Relaxed structures from a DFT study of interstitial B in ZnTe (F-43m)

They can include metastable forms and reference structures, such as a clean host or a free molecule. Learned potentials proposed many of the starting structures, and made any amorphous part.

A periodic cell (BTe27Zn27, charge +3), relaxed in r2SCAN+rVV10:
55
Lattice="9.1221 0 -9.1221 0 9.1221 -9.1221 9.1221 9.1221 0" pbc="T T T"
Te 13.732 13.615 -16.789
Te 10.694 10.635 -16.715
Te 16.707 16.658 -16.711
Te 10.659 7.556 -13.69
Te 13.71 10.566 -13.715
Te 16.79 13.614 -13.738
Te 7.634 10.651 -13.603
Te 10.845 13.82 -13.521
Te 13.547 16.521 -13.55
B 12.607 14.789 -12.612
Zn 6.393 6.083 -12.183
Zn 9.18 9.054 -12.176
Zn 12.146 11.852 -12.146
Te 13.521 13.82 -10.859
Te 10.665 4.529 -10.668
Te 13.688 7.556 -10.665
Te 4.594 10.626 -10.652
Te 16.712 10.637 -10.7
Te 7.626 13.664 -10.652
Te 7.642 7.64 -10.588
Te 10.586 10.578 -10.584
Te 10.549 16.819 -10.545
Zn 9.191 6.064 -9.187
Zn 12.184 9.056 -9.177
Zn 2.943 6.196 -9.057
Zn 6.073 9.146 -9.091
Zn 9.099 12.171 -9.095
Zn 9.032 0.078 -9.035
Zn 6.322 2.841 -8.914
Te 7.611 4.66 -7.6
Te 4.578 7.596 -7.606
Te 10.591 7.642 -7.644
Te 7.595 10.642 -7.591
Te 13.612 10.647 -7.63
Te 10.66 13.661 -7.625
Zn 12.183 6.086 -6.389
Zn 6.358 0.284 -6.348
Zn 8.933 2.85 -6.301
Zn 3.032 3.083 -6.05
Zn 0.051 6.061 -6.088
Zn 3.035 9.065 -6.074
Zn 9.098 9.145 -6.069
Zn 6.075 12.14 -6.077
Zn 6.038 6.109 -6.031
Te 4.566 4.551 -4.563
Te 7.612 7.596 -4.573
Te 10.659 10.623 -4.591
Zn 0.052 3.03 -3.055
Zn 3.049 6.057 -3.05
Zn 6.054 3.088 -3.024
Zn 6.073 9.066 -3.038
Zn 2.926 0.089 -2.918
Zn 9.063 6.194 -2.937
Zn 3.051 3.029 -0.05
Zn 6.083 6.063 -0.049

A periodic cell (BTe27Zn27, charge +1), relaxed in r2SCAN+rVV10:
55
Lattice="9.1221 0 -9.1221 0 9.1221 -9.1221 9.1221 9.1221 0" pbc="T T T"
Te 10.529 10.369 -16.834
Te 13.654 13.683 -16.769
Te 17.009 16.685 -16.712
Zn 6.211 9.106 -15.197
Zn 9.111 12.066 -15.238
Zn 12.169 15.2 -15.196
Te 13.512 10.662 -13.856
Te 16.681 13.826 -13.837
Te 10.594 13.684 -13.712
Te 13.663 16.76 -13.699
Te 10.735 7.537 -13.592
Te 7.67 10.588 -13.626
Zn 15.037 9.152 -12.327
Zn 6.068 6.146 -12.181
Zn 12.119 12.179 -12.192
Zn 9.19 9.074 -12.106
Zn 6.148 12.115 -12.098
Zn 9.143 15.208 -12.058
Zn 3.039 9.111 -12.03
Te 16.076 11.389 -11.284
Te 13.53 13.829 -10.689
Te 10.661 4.538 -10.618
Te 7.623 7.568 -10.623
Te 13.781 7.621 -10.595
Te 4.617 10.588 -10.576
Te 10.692 10.619 -10.616
Te 7.665 13.622 -10.577
Te 10.648 16.684 -10.356
Zn 17.302 9.764 -10.062
Zn 5.89 3.269 -9.055
Zn 9.146 6.077 -9.101
Zn 6.135 9.071 -9.056
Zn 12.199 9.114 -9.093
Zn 3.008 12.066 -9.134
Zn 9.189 12.117 -9.058
Zn 6.187 15.207 -9.093
Zn 3.071 6.042 -8.932
B 0.221 8.733 -8.899
Te 7.626 4.539 -7.585
Te 10.656 7.598 -7.591
Te 7.628 10.617 -7.557
Te 13.78 10.591 -7.589
Te 4.649 7.536 -7.51
Te 10.749 13.542 -7.495
Zn 2.989 9.015 -6.131
Zn 6.058 12.177 -6.127
Zn 3.155 2.919 -5.965
Zn 0.195 6.042 -6.048
Zn 6.171 6.042 -5.971
Zn 9.15 9.111 -6.05
Te 4.636 4.5 -4.485
Te 7.644 7.624 -4.466
Te 10.649 10.591 -4.466
Zn 0.063 3.264 -3.225
Zn 3.153 6.044 -2.949

A periodic cell (BTe27Zn27, charge -1), relaxed in r2SCAN+rVV10:
55
Lattice="9.1221 0 -9.1221 0 9.1221 -9.1221 9.1221 9.1221 0" pbc="T T T"
Te 10.816 10.374 -16.87
Te 13.571 13.541 -16.711
Te 16.18 16.463 -16.39
Zn 9.157 11.975 -15.352
Zn 12.356 9.194 -15.059
Zn 15.295 12.265 -15.122
Te 10.643 7.625 -13.786
Te 7.586 10.606 -13.728
Te 10.588 13.577 -13.728
Te 16.811 13.775 -13.689
Te 13.754 10.758 -13.598
Te 13.581 16.655 -13.614
Zn 9.127 9.088 -12.208
Zn 18.12 12.165 -12.176
Zn 9.186 15.259 -12.155
Zn 15.161 9.116 -12.145
Zn 12.216 12.267 -12.073
Zn 15.164 15.031 -12.138
Te 10.899 16.777 -10.805
Te 10.616 4.511 -10.676
Te 7.597 7.558 -10.699
Te 13.587 7.57 -10.683
Te 10.617 10.633 -10.687
Te 4.684 10.678 -10.684
Te 16.63 10.628 -10.598
Te 7.63 13.769 -10.618
Te 13.568 13.808 -10.499
Zn 14.998 5.979 -9.151
Zn 9.105 6.061 -9.154
Zn 6.192 9.143 -9.15
Zn 9.15 12.183 -9.152
Zn 15.081 12.204 -9.199
Zn 12.1 9.123 -9.127
Zn 17.439 8.785 -9.009
B 1.121 8.321 -8.692
Zn 2.651 6.686 -8.54
Te 7.63 4.462 -7.645
Te 10.608 7.565 -7.61
Te 7.629 10.689 -7.6
Te 13.594 10.664 -7.612
Te 10.584 13.67 -7.579
Te 4.772 7.669 -7.487
Zn 0.539 7.045 -7.082
Zn 2.996 3.09 -6.086
Zn 6.207 6.01 -6.056
Zn 12.112 6.036 -6.082
Zn 9.132 9.143 -6.096
Zn 14.947 9.195 -5.952
Te 4.577 4.559 -4.578
Te 10.608 10.685 -4.567
Te 7.626 7.62 -4.535
Zn 3.137 0.171 -3.132
Zn 6.18 3.121 -3.068
Zn 2.965 6.06 -3.116
Zn 3.032 2.971 -0.091

A periodic cell (BTe27Zn27, charge -3), relaxed in r2SCAN+rVV10:
55
Lattice="9.1221 0 -9.1221 0 9.1221 -9.1221 9.1221 9.1221 0" pbc="T T T"
Zn 9.361 9.498 -17.766
Te 14.094 13.82 -16.875
Te 16.783 16.842 -16.661
B 10.267 10.557 -16.306
Zn 11.802 9.565 -15.469
Zn 11.844 14.459 -15.532
Zn 9.103 6.111 -15.173
Zn 15.032 18.032 -15.087
Zn 9.002 11.43 -15.005
Te 10.595 7.778 -13.804
Te 13.65 10.683 -13.762
Te 13.457 16.389 -13.772
Te 16.741 13.661 -13.667
Te 10.401 13.488 -13.542
Te 7.302 10.395 -13.405
Zn 15.296 9.35 -12.177
Zn 12.136 12.146 -12.153
Zn 12.152 18.061 -12.209
Zn 15.141 15.2 -12.145
Zn 9.195 15.268 -12.101
Zn 9.025 8.938 -12.03
Te 10.829 4.817 -11.096
Te 13.783 7.7 -10.724
Te 4.556 10.479 -10.654
Te 7.642 13.674 -10.655
Te 10.618 10.538 -10.617
Te 13.641 13.625 -10.585
Te 7.643 7.311 -10.48
Te 16.85 10.698 -10.537
Te 10.575 16.819 -10.514
Zn 6.095 3.048 -9.052
Zn 3.042 6.138 -9.121
Zn 6.125 8.976 -9.103
Zn 12.143 9.012 -9.1
Zn 9.14 12.132 -9.114
Zn 9.283 5.51 -8.964
Te 10.826 3.353 -8.018
Te 10.638 7.411 -7.62
Te 7.649 10.547 -7.611
Te 13.658 10.538 -7.576
Te 10.635 13.68 -7.587
Te 4.441 7.71 -7.542
Te 7.467 4.44 -7.351
Zn 6.007 6.165 -6.131
Zn 9.171 8.997 -6.101
Zn 6.148 12.146 -6.112
Zn 12.16 12.129 -6.088
Te 4.573 4.563 -4.597
Te 10.658 10.559 -4.577
Te 7.582 7.61 -4.525
Zn 3.167 6.394 -3.362
Zn 0.079 3.052 -3.035
Zn 5.973 3.064 -2.932
Zn 3.564 3.503 -0.555
Zn 6.341 6.312 -0.091

A periodic cell (BTe27Zn27, charge -2, atomic moments summing to 0.6 μB), relaxed in r2SCAN+rVV10:
55
Lattice="9.1221 0 -9.1221 0 9.1221 -9.1221 9.1221 9.1221 0" pbc="T T T"
Zn 9.451 9.374 -17.815
Te 14.019 13.846 -16.868
Te 16.792 16.837 -16.652
B 10.251 10.438 -16.26
Zn 11.782 9.354 -15.46
Zn 11.966 14.728 -15.383
Zn 9.08 6.083 -15.16
Zn 15.05 18.082 -15.122
Zn 9.038 11.45 -14.983
Te 13.6 10.635 -13.79
Te 13.497 16.447 -13.759
Te 10.578 7.695 -13.736
Te 16.707 13.62 -13.676
Te 10.433 13.524 -13.591
Te 7.31 10.431 -13.425
Zn 15.262 9.328 -12.198
Zn 12.137 12.14 -12.182
Zn 15.139 15.151 -12.163
Zn 12.13 18.1 -12.222
Zn 9.166 15.255 -12.119
Zn 9.039 9 -12.047
Te 10.749 4.756 -10.968
Te 13.758 7.704 -10.704
Te 4.582 10.486 -10.7
Te 10.616 10.57 -10.622
Te 13.656 13.6 -10.604
Te 7.627 13.69 -10.641
Te 7.588 7.395 -10.544
Te 16.852 10.635 -10.539
Te 10.604 16.789 -10.543
Zn 6.139 3.038 -9.077
Zn 9.178 5.792 -9.053
Zn 3.058 6.104 -9.138
Zn 6.099 9.017 -9.091
Zn 12.156 9.068 -9.101
Zn 9.134 12.148 -9.11
Te 10.968 3.163 -7.896
Te 10.641 7.468 -7.619
Te 4.465 7.661 -7.559
Te 7.62 10.577 -7.614
Te 13.673 10.584 -7.579
Te 10.631 13.689 -7.588
Te 7.59 4.432 -7.425
Zn 6.071 6.12 -6.151
Zn 9.147 9.042 -6.099
Zn 6.071 12.135 -6.119
Zn 12.16 12.151 -6.086
Te 4.567 4.58 -4.595
Te 10.649 10.589 -4.58
Te 7.585 7.612 -4.543
Zn 3.135 6.322 -3.251
Zn 0.03 3.022 -3.022
Zn 5.991 3.097 -2.956
Zn 3.553 3.436 -0.553
Zn 6.312 6.331 -0.082

A periodic cell (BTe27Zn27, atomic moments summing to 0.6 μB), relaxed in r2SCAN+rVV10:
55
Lattice="9.1221 0 -9.1221 0 9.1221 -9.1221 9.1221 9.1221 0" pbc="T T T"
Te 10.733 10.507 -16.823
Te 13.566 13.578 -16.684
Te 16.267 16.517 -16.419
Zn 9.079 12.088 -15.233
Zn 15.256 12.234 -15.126
Te 16.821 13.773 -13.781
Te 10.583 7.58 -13.744
Te 7.555 10.618 -13.693
Te 13.702 10.662 -13.681
Te 10.572 13.647 -13.668
Te 13.551 16.682 -13.596
Zn 9.096 9.098 -12.19
Zn 15.131 9.098 -12.156
Zn 12.134 12.14 -12.177
Zn 18.163 12.231 -12.224
Zn 15.262 15.142 -12.247
Zn 9.165 15.287 -12.05
Te 10.607 4.541 -10.672
Te 7.573 7.582 -10.664
Te 13.585 7.581 -10.663
Te 10.587 10.634 -10.669
Te 4.656 10.69 -10.651
Te 16.63 10.669 -10.679
Te 13.739 13.621 -10.725
Te 7.602 13.762 -10.579
Te 10.897 16.792 -10.558
Zn 9.109 6.084 -9.153
Zn 3.231 5.964 -9.123
Zn 14.998 6.013 -9.113
Zn 6.122 9.129 -9.103
Zn 12.092 9.127 -9.126
Zn 9.118 12.182 -9.116
Zn 15.145 12.156 -9.099
Zn 17.371 8.993 -8.944
B 1.114 8.438 -8.556
Te 10.667 13.714 -7.661
Te 7.614 4.518 -7.625
Te 4.64 7.574 -7.572
Te 10.596 7.589 -7.596
Te 7.6 10.671 -7.584
Te 13.577 10.672 -7.598
Zn 0.696 7.027 -7.104
Zn 2.996 3.12 -6.058
Zn 6.169 6.085 -6.051
Zn 12.096 6.062 -6.074
Zn 9.121 9.16 -6.074
Zn 3.119 9.082 -5.989
Zn 14.943 9.192 -5.95
Te 4.582 4.584 -4.566
Te 10.618 10.684 -4.551
Te 7.641 7.624 -4.501
Zn 2.978 6.071 -3.102
Zn 3.086 0.148 -3.048
Zn 6.149 3.129 -3.042
Zn 3.028 3.028 -0.09

A periodic cell (BTe27Zn27, charge +2, atomic moments summing to 0.5 μB), relaxed in r2SCAN+rVV10:
55
Lattice="9.1221 0 -9.1221 0 9.1221 -9.1221 9.1221 9.1221 0" pbc="T T T"
Te 10.685 10.646 -16.711
Te 13.706 13.654 -16.749
Te 16.722 16.688 -16.725
Te 10.648 7.586 -13.677
Te 13.705 10.607 -13.708
Te 16.75 13.65 -13.711
Te 7.612 10.648 -13.64
Te 10.761 13.778 -13.562
Te 13.576 16.59 -13.575
Zn 6.251 6.075 -12.168
Zn 9.146 9.099 -12.165
Zn 12.161 11.989 -12.165
B 12.177 15.271 -12.148
Te 13.56 13.78 -10.773
Te 10.745 16.59 -10.756
Te 13.676 7.586 -10.651
Te 16.713 10.644 -10.683
Te 10.648 4.557 -10.649
Te 7.622 7.62 -10.62
Te 10.617 10.61 -10.617
Te 4.586 10.653 -10.617
Te 7.577 13.653 -10.618
Zn 9.153 6.086 -9.148
Zn 15.183 6.085 -9.143
Zn 6.091 9.131 -9.111
Zn 12.169 9.098 -9.145
Zn 9.116 12.16 -9.114
Zn 9.022 0.112 -9.018
Zn 6.156 2.983 -9.048
Zn 3.038 6.076 -8.963
Te 7.606 4.612 -7.599
Te 4.582 7.618 -7.584
Te 10.622 7.62 -7.62
Te 7.602 10.638 -7.601
Te 13.642 10.646 -7.612
Te 10.618 13.654 -7.579
Zn 6.185 0.113 -6.182
Zn 12.165 6.074 -6.239
Zn 9.065 2.994 -6.138
Zn 3.038 3.065 -6.058
Zn 0.022 6.084 -6.062
Zn 6.054 6.084 -6.055
Zn 3.038 9.096 -6.06
Zn 9.114 9.131 -6.089
Zn 6.085 12.157 -6.087
Te 4.556 4.556 -4.556
Te 7.58 7.618 -4.586
Te 10.619 10.654 -4.588
Zn 3.042 0.157 -3.041
Zn 0.026 3.062 -3.043
Zn 6.057 3.064 -3.036
Zn 3.042 6.078 -3.042
Zn 8.957 6.073 -3.041
Zn 6.06 9.098 -3.037
Zn 3.044 3.063 -0.024

A periodic cell (BTe27Zn27, charge +3), relaxed in r2SCAN+rVV10:
55
Lattice="9.1221 0 -9.1221 0 9.1221 -9.1221 9.1221 9.1221 0" pbc="T T T"
B 9.146 9.137 -18.206
Zn 15.267 15.263 -18.135
Te 10.496 10.517 -16.857
Te 16.912 16.921 -16.822
Te 13.706 13.702 -16.692
Zn 9.159 6.147 -15.16
Zn 6.133 9.185 -15.157
Zn 12.152 9.161 -15.199
Zn 15.23 12.223 -15.146
Zn 12.219 15.232 -15.141
Te 10.662 7.658 -13.656
Te 13.702 10.677 -13.659
Te 7.65 10.671 -13.64
Te 10.667 13.71 -13.65
Te 16.753 13.719 -13.646
Te 13.715 16.761 -13.644
Zn 9.167 3.089 -12.1
Zn 6.101 6.114 -12.133
Zn 12.1 6.116 -12.138
Zn 9.123 9.128 -12.114
Zn 3.082 9.183 -12.103
Zn 15.275 9.247 -12.097
Zn 6.102 12.115 -12.125
Zn 12.217 12.227 -12.131
Zn 9.228 15.279 -12.087
Te 10.684 10.657 -10.66
Te 10.662 4.596 -10.589
Te 7.615 7.617 -10.619
Te 13.713 7.637 -10.611
Te 4.592 10.668 -10.579
Te 7.677 13.668 -10.56
Te 13.712 13.721 -10.6
Te 16.93 10.538 -10.426
Te 10.536 16.926 -10.437
Zn 6.142 3.093 -9.064
Zn 12.155 3.051 -9.111
Zn 9.128 6.136 -9.108
Zn 3.08 6.151 -9.07
Zn 6.122 9.127 -9.109
Zn 12.089 9.247 -8.997
Zn 9.28 12.052 -8.975
Te 7.648 4.604 -7.566
Te 10.688 7.585 -7.575
Te 4.581 7.663 -7.565
Te 7.585 10.665 -7.568
Te 13.745 10.662 -7.582
Te 10.666 13.75 -7.572
Zn 9.284 9.271 -6.194
Zn 12.088 12.087 -6.16
Zn 9.121 3.056 -6.07
Zn 6.104 6.128 -6.127
Te 4.546 4.553 -4.564
Te 7.659 7.665 -4.547
Te 10.665 10.668 -4.495
Zn 6.144 6.064 -3.032

A periodic cell (BTe27Zn27, atomic moments summing to 0.6 μB), relaxed in r2SCAN+rVV10:
55
Lattice="9.1221 0 -9.1221 0 9.1221 -9.1221 9.1221 9.1221 0" pbc="T T T"
Te 10.716 10.537 -16.851
Te 13.715 13.676 -16.69
Te 16.606 16.661 -16.665
Zn 15.291 12.265 -15.123
Zn 18.165 15.133 -15.123
Te 13.57 10.696 -13.794
Te 10.615 7.572 -13.702
Te 7.609 10.614 -13.718
Te 10.566 13.7 -13.716
Te 13.746 16.628 -13.733
Te 16.888 13.541 -13.534
Zn 3.228 9.12 -12.281
Zn 9.113 9.102 -12.169
Zn 14.983 9.127 -12.242
Zn 6.167 12.198 -12.161
Zn 12.094 12.189 -12.19
Zn 15.294 15.122 -12.24
Te 16.26 10.903 -10.816
Te 10.578 4.507 -10.662
Te 7.579 7.585 -10.662
Te 13.577 7.57 -10.661
Te 10.602 10.647 -10.655
Te 4.625 10.675 -10.669
Te 13.56 13.781 -10.697
Te 7.639 13.74 -10.616
Te 10.865 16.808 -10.566
Zn 9.094 6.063 -9.153
Zn 17.384 9.281 -9.221
Zn 15.125 6.093 -9.148
Zn 12.088 9.118 -9.121
Zn 6.119 9.159 -9.134
Zn 9.122 12.179 -9.097
Zn 14.933 12.295 -9.057
Zn 3.08 6.087 -8.983
Te 7.547 4.543 -7.633
Te 4.658 7.589 -7.561
Te 10.588 7.568 -7.605
Te 13.566 10.644 -7.571
Te 7.602 10.662 -7.577
Te 10.622 13.695 -7.563
Zn 9.066 3.018 -6.161
Zn 12.14 6.073 -6.11
Zn 3.034 9.03 -6.107
Zn 9.118 9.14 -6.072
Zn 15.132 9.148 -6.091
Zn 2.991 3.071 -6.011
Zn 6.145 6.077 -6.005
Te 4.58 4.549 -4.536
Te 7.586 7.665 -4.495
Te 10.671 10.578 -4.536
Zn 2.975 6.022 -3.06
Zn 9.145 6.207 -2.974
Zn 0.722 2.023 -2.1
B 1.129 0.582 -0.688
Zn 3.117 3.143 -0.036

A periodic cell (BTe27Zn27, charge +3), relaxed in HSE06:
55
Lattice="9.1221 0 -9.1221 0 9.1221 -9.1221 9.1221 9.1221 0" pbc="T T T"
Te 13.73 13.617 -16.787
Te 10.687 10.639 -16.713
Te 16.705 16.665 -16.707
Te 10.657 7.561 -13.691
Te 13.714 10.571 -13.719
Te 16.788 13.615 -13.737
Te 7.635 10.654 -13.607
Te 10.853 13.827 -13.519
Te 13.541 16.503 -13.543
B 12.604 14.781 -12.608
Zn 6.403 6.082 -12.183
Zn 9.178 9.054 -12.173
Zn 12.149 11.845 -12.148
Te 13.518 13.826 -10.866
Te 10.662 4.53 -10.665
Te 13.689 7.561 -10.661
Te 4.593 10.62 -10.653
Te 16.708 10.642 -10.693
Te 7.626 13.661 -10.653
Te 7.636 7.637 -10.592
Te 10.589 10.581 -10.587
Te 10.554 16.817 -10.55
Zn 9.189 6.069 -9.187
Zn 12.18 9.057 -9.175
Zn 2.937 6.2 -9.05
Zn 6.077 9.147 -9.09
Zn 9.1 12.171 -9.095
Zn 9.036 0.072 -9.041
Zn 6.319 2.845 -8.914
Te 7.611 4.652 -7.599
Te 4.578 7.593 -7.612
Te 10.594 7.638 -7.639
Te 7.597 10.644 -7.593
Te 13.617 10.648 -7.63
Te 10.66 13.659 -7.625
Zn 12.183 6.086 -6.399
Zn 6.348 0.277 -6.337
Zn 8.935 2.854 -6.297
Zn 0.052 6.062 -6.089
Zn 3.039 9.067 -6.076
Zn 9.098 9.147 -6.072
Zn 6.078 12.143 -6.079
Zn 3.032 3.083 -6.049
Zn 6.038 6.11 -6.032
Te 4.567 4.551 -4.564
Te 7.616 7.593 -4.575
Te 10.661 10.619 -4.591
Zn 0.053 3.026 -3.055
Zn 6.052 3.086 -3.024
Zn 3.048 6.06 -3.05
Zn 6.075 9.068 -3.042
Zn 2.927 0.09 -2.92
Zn 9.055 6.199 -2.931
Zn 3.051 3.026 -0.051
Zn 6.086 6.063 -0.049

A periodic cell (BTe27Zn27, charge +2, net moment 1 μB), relaxed in HSE06:
55
Lattice="9.1221 0 -9.1221 0 9.1221 -9.1221 9.1221 9.1221 0" pbc="T T T"
Te 10.685 10.646 -16.711
Te 13.706 13.654 -16.749
Te 16.722 16.688 -16.725
Te 10.648 7.586 -13.677
Te 13.705 10.607 -13.708
Te 16.75 13.65 -13.711
Te 7.612 10.648 -13.64
Te 10.761 13.778 -13.562
Te 13.576 16.59 -13.575
Zn 6.251 6.075 -12.168
Zn 9.146 9.099 -12.165
Zn 12.161 11.989 -12.165
B 12.177 15.271 -12.148
Te 13.56 13.78 -10.773
Te 10.745 16.59 -10.756
Te 13.676 7.586 -10.651
Te 16.713 10.644 -10.683
Te 10.648 4.557 -10.649
Te 7.622 7.62 -10.62
Te 10.617 10.61 -10.617
Te 4.586 10.653 -10.617
Te 7.577 13.653 -10.618
Zn 9.153 6.086 -9.148
Zn 15.183 6.085 -9.143
Zn 6.091 9.131 -9.111
Zn 12.169 9.098 -9.145
Zn 9.116 12.16 -9.114
Zn 9.022 0.112 -9.018
Zn 6.156 2.983 -9.048
Zn 3.038 6.076 -8.963
Te 7.606 4.612 -7.599
Te 4.582 7.618 -7.584
Te 10.622 7.62 -7.62
Te 7.602 10.638 -7.601
Te 13.642 10.646 -7.612
Te 10.618 13.654 -7.579
Zn 6.185 0.113 -6.182
Zn 12.165 6.074 -6.239
Zn 9.065 2.994 -6.138
Zn 3.038 3.065 -6.058
Zn 0.022 6.084 -6.062
Zn 6.054 6.084 -6.055
Zn 3.038 9.096 -6.06
Zn 9.114 9.131 -6.089
Zn 6.085 12.157 -6.087
Te 4.556 4.556 -4.556
Te 7.58 7.618 -4.586
Te 10.619 10.654 -4.588
Zn 3.042 0.157 -3.041
Zn 0.026 3.062 -3.043
Zn 6.057 3.064 -3.036
Zn 3.042 6.078 -3.042
Zn 8.957 6.073 -3.041
Zn 6.06 9.098 -3.037
Zn 3.044 3.063 -0.024

A periodic cell (BTe27Zn27, charge +1), relaxed in HSE06:
55
Lattice="9.1221 0 -9.1221 0 9.1221 -9.1221 9.1221 9.1221 0" pbc="T T T"
Te 10.536 10.343 -16.832
Te 13.651 13.682 -16.78
Te 17.028 16.694 -16.724
Zn 6.215 9.104 -15.208
Zn 9.109 12.055 -15.244
Zn 12.171 15.197 -15.194
Te 13.529 10.674 -13.84
Te 16.674 13.817 -13.828
Te 10.583 13.684 -13.715
Te 13.666 16.77 -13.699
Te 10.732 7.535 -13.582
Te 7.666 10.583 -13.624
Zn 15.028 9.143 -12.336
Zn 6.067 6.144 -12.18
Zn 12.115 12.181 -12.192
Zn 9.189 9.075 -12.102
Zn 6.146 12.111 -12.097
Zn 9.148 15.212 -12.051
Zn 3.03 9.105 -12.028
Te 16.039 11.404 -11.32
Te 13.538 13.819 -10.695
Te 10.659 4.54 -10.618
Te 7.619 7.569 -10.626
Te 13.779 7.622 -10.593
Te 4.617 10.582 -10.578
Te 10.696 10.621 -10.616
Te 7.667 13.621 -10.577
Te 10.64 16.695 -10.335
Zn 17.305 9.797 -10.059
Zn 5.887 3.268 -9.059
Zn 9.144 6.082 -9.101
Zn 6.14 9.073 -9.057
Zn 12.2 9.115 -9.091
Zn 3.002 12.055 -9.135
Zn 9.187 12.111 -9.059
Zn 6.193 15.21 -9.092
Zn 3.078 6.035 -8.931
B 0.219 8.751 -8.901
Te 7.626 4.542 -7.585
Te 10.658 7.6 -7.586
Te 7.628 10.619 -7.553
Te 13.775 10.595 -7.59
Te 4.659 7.537 -7.514
Te 10.749 13.533 -7.497
Zn 3.006 9.009 -6.114
Zn 6.057 12.179 -6.13
Zn 3.157 2.918 -5.964
Zn 0.194 6.034 -6.043
Zn 6.173 6.042 -5.968
Zn 9.151 9.114 -6.046
Te 4.639 4.499 -4.484
Te 7.648 7.623 -4.466
Te 10.65 10.595 -4.47
Zn 0.058 3.263 -3.229
Zn 3.157 6.041 -2.946

A periodic cell (BTe27Zn27, net moment 1 μB), relaxed in HSE06:
55
Lattice="9.1221 0 -9.1221 0 9.1221 -9.1221 9.1221 9.1221 0" pbc="T T T"
Te 10.741 10.493 -16.836
Te 13.575 13.581 -16.681
Te 16.257 16.493 -16.401
Zn 9.087 12.077 -15.236
Zn 15.264 12.241 -15.121
Te 16.84 13.809 -13.81
Te 10.576 7.584 -13.738
Te 7.551 10.616 -13.697
Te 13.701 10.668 -13.679
Te 10.57 13.652 -13.668
Te 13.559 16.672 -13.597
Zn 15.27 15.138 -12.251
Zn 9.092 9.101 -12.191
Zn 15.128 9.093 -12.161
Zn 12.126 12.139 -12.172
Zn 18.154 12.244 -12.233
Zn 9.169 15.29 -12.042
Te 10.61 4.548 -10.679
Te 7.576 7.58 -10.669
Te 13.581 7.583 -10.662
Te 10.586 10.63 -10.664
Te 16.624 10.67 -10.68
Te 13.737 13.622 -10.728
Te 4.658 10.688 -10.65
Te 7.601 13.761 -10.58
Te 10.9 16.801 -10.543
Zn 9.108 6.085 -9.152
Zn 3.229 5.96 -9.116
Zn 14.996 6.012 -9.116
Zn 6.126 9.125 -9.103
Zn 12.093 9.127 -9.123
Zn 9.118 12.182 -9.117
Zn 15.145 12.161 -9.097
Zn 17.358 8.981 -8.932
B 1.115 8.433 -8.549
Te 10.658 13.716 -7.66
Te 7.618 4.519 -7.618
Te 4.635 7.581 -7.576
Te 10.596 7.589 -7.596
Te 7.6 10.674 -7.583
Te 13.578 10.672 -7.598
Zn 0.683 7.022 -7.093
Zn 2.995 3.124 -6.062
Zn 6.164 6.084 -6.053
Zn 12.096 6.061 -6.076
Zn 9.121 9.158 -6.075
Zn 3.119 9.079 -5.985
Zn 14.944 9.186 -5.95
Te 4.584 4.579 -4.566
Te 10.618 10.692 -4.552
Te 7.644 7.62 -4.503
Zn 3.089 0.148 -3.052
Zn 2.981 6.075 -3.109
Zn 6.151 3.126 -3.042
Zn 3.033 3.031 -0.093

A periodic cell (BTe27Zn27, charge -1), relaxed in HSE06:
55
Lattice="9.1221 0 -9.1221 0 9.1221 -9.1221 9.1221 9.1221 0" pbc="T T T"
Te 10.823 10.355 -16.872
Te 13.585 13.551 -16.707
Te 16.166 16.446 -16.374
Zn 9.169 11.969 -15.361
Zn 12.361 9.181 -15.057
Zn 15.301 12.268 -15.114
Te 10.638 7.625 -13.783
Te 7.592 10.61 -13.731
Te 10.581 13.576 -13.719
Te 16.827 13.817 -13.721
Te 13.751 10.755 -13.594
Te 13.593 16.638 -13.61
Zn 9.123 9.086 -12.208
Zn 18.11 12.178 -12.187
Zn 15.16 9.112 -12.146
Zn 12.22 12.275 -12.068
Zn 15.164 15.016 -12.133
Zn 9.186 15.26 -12.149
Te 10.898 16.782 -10.794
Te 10.618 4.509 -10.681
Te 7.591 7.553 -10.7
Te 13.578 7.571 -10.687
Te 10.62 10.636 -10.699
Te 4.69 10.686 -10.686
Te 16.622 10.634 -10.597
Te 7.631 13.76 -10.619
Te 13.545 13.834 -10.483
Zn 14.998 5.979 -9.156
Zn 9.105 6.059 -9.157
Zn 6.188 9.14 -9.153
Zn 9.153 12.178 -9.154
Zn 15.071 12.218 -9.202
Zn 12.097 9.126 -9.13
Zn 17.433 8.783 -9.001
B 1.119 8.312 -8.687
Zn 2.661 6.682 -8.541
Te 7.63 4.461 -7.644
Te 10.608 7.566 -7.608
Te 7.621 10.692 -7.6
Te 13.597 10.666 -7.615
Te 10.583 13.672 -7.58
Te 4.781 7.668 -7.488
Zn 0.532 7.034 -7.072
Zn 2.998 3.094 -6.09
Zn 6.205 6.006 -6.058
Zn 12.109 6.032 -6.077
Zn 9.129 9.145 -6.095
Zn 14.946 9.194 -5.945
Te 4.579 4.556 -4.581
Te 10.61 10.694 -4.567
Te 7.624 7.617 -4.536
Zn 3.146 0.17 -3.132
Zn 6.185 3.12 -3.075
Zn 2.964 6.057 -3.125
Zn 3.036 2.972 -0.088
